Relaxed structures: MoB4

Biaxial strain was applied to MoB4 in the (001) plane. Positive strain is tensile. The atoms and the rest of the lattice relaxed, so that the only stress is the imposed one.

MoB4 (Immm), -1% biaxial strain in the (001) plane, relaxed in PBEsol (VASP):
{"group": "Immm", "cell": {"a": 2.913, "b": 4.903, "c": 5.771}, "sites": [["B", "8l", 0, 0.1885, 0.3461], ["Mo", "2a", 0, 0, 0]]}

MoB4 (Immm), +1% biaxial strain in the (001) plane, relaxed in PBEsol (VASP):
{"group": "Immm", "cell": {"a": 2.972, "b": 5.002, "c": 5.748}, "sites": [["B", "8l", 0, 0.19, 0.3456], ["Mo", "2a", 0, 0, 0]]}

MoB4 (Immm), +2% biaxial strain in the (001) plane, relaxed in PBEsol (VASP):
{"group": "Immm", "cell": {"a": 3.001, "b": 5.052, "c": 5.736}, "sites": [["B", "8l", 0, 0.191, 0.3453], ["Mo", "2a", 0, 0, 0]]}

MoB4 (Immm), +2% biaxial strain in the (001) plane, other dimensions held, relaxed in PBEsol (VASP):
{"group": "Immm", "cell": {"a": 3.001, "b": 5.052, "c": 5.76}, "sites": [["B", "8l", 0, 0.1908, 0.3454], ["Mo", "2a", 0, 0, 0]]}
